Crystal record: SrMg3Ge8O20 (Pm)

This crystal was derived from CaGe2O5 (Pbam) by replacing 75% of the Ca by Mg in an ordered pattern, then replacing Ca by Sr.

We optimised the atoms and lattice with plane-wave r2SCAN in VASP, keeping the symmetry. We then ran the hybrid HSE06 (VASP) on the result.

Computing times, on virtual CPUs of a shared Intel Xeon server
Method | k-points | One run
r2SCAN (VASP) | 3×3×4 | 4.3 min on 12 CPUs
HSE06 (VASP) | 2×2×2 | 12 min on 16 CPUs
One run is the wall time to compute the 32-atom cell from scratch, at fixed geometry with those k-points, plus any analysis of its bands, orbitals and charges, which differs between methods.

Optical values are for the mean permittivity over polarisations, from direct transitions, broadened by 0.1 eV or more, and lack excitons, local fields and phonons. They have a k-mesh of their own (4×4×6), which can leave them a few per cent off. For HSE06 they come from the transitions of r2SCAN, all moved by the difference between the direct gaps, which can jump by a few tenths of an eV where that gap changes its k-point or its bands. The onset of absorption is not the band gap. In tests on known crystals, it was typically 23% too low in PBEsol and 8% too low in r2SCAN, but 9% too high with the hybrid HSE06.

data_SrMg3Ge8O20
_symmetry_space_group_name_H-M 'Pm'
_symmetry_Int_Tables_number 6
_cell_length_a 7.348
_cell_length_b 5.672
_cell_length_c 8.04
_cell_angle_alpha 90
_cell_angle_beta 90.2
_cell_angle_gamma 90
loop_
_atom_site_label
_atom_site_fract_x
_atom_site_fract_y
_atom_site_fract_z
O1 0.0034 0.2834 0.5051
O2 0.479 0.2906 0.9822
O3 0.1605 0 0.0682
O4 0.8552 0 0.921
O5 0.6596 0 0.4476
O6 0.3466 0 0.5737
O7 0.1481 0.5 0.0804
O8 0.8447 0.5 0.9264
O9 0.6512 0.5 0.4091
O10 0.3559 0.5 0.5885
O11 0.1257 0.2586 0.7997
O12 0.8975 0.2541 0.2094
O13 0.636 0.2602 0.6991
O14 0.3745 0.2569 0.2991
Mg1 0.1513 0 0.3411
Mg2 0.8369 0 0.6573
Sr1 0.6279 0 0.1536
Mg3 0.32 0 0.8389
Ge1 0.0026 0.2453 0.0006
Ge2 0.5024 0.2459 0.504
Ge3 0.1163 0.5 0.6503
Ge4 0.8937 0.5 0.3559
Ge5 0.6103 0.5 0.8467
Ge6 0.3795 0.5 0.143

Band gap (eV): r2SCAN gives 3.46, HSE06 gives 4.64
Formation energy (eV/atom): r2SCAN gives −2.155
Volume per atom (Å³): r2SCAN gives 10.47
Onset of strong absorption (10 per μm), in eV: r2SCAN gives 4.95, HSE06 gives 5.96

In r2SCAN the gap is direct; the valence edge is mainly O p; the conduction edge is mainly Ge s and O s.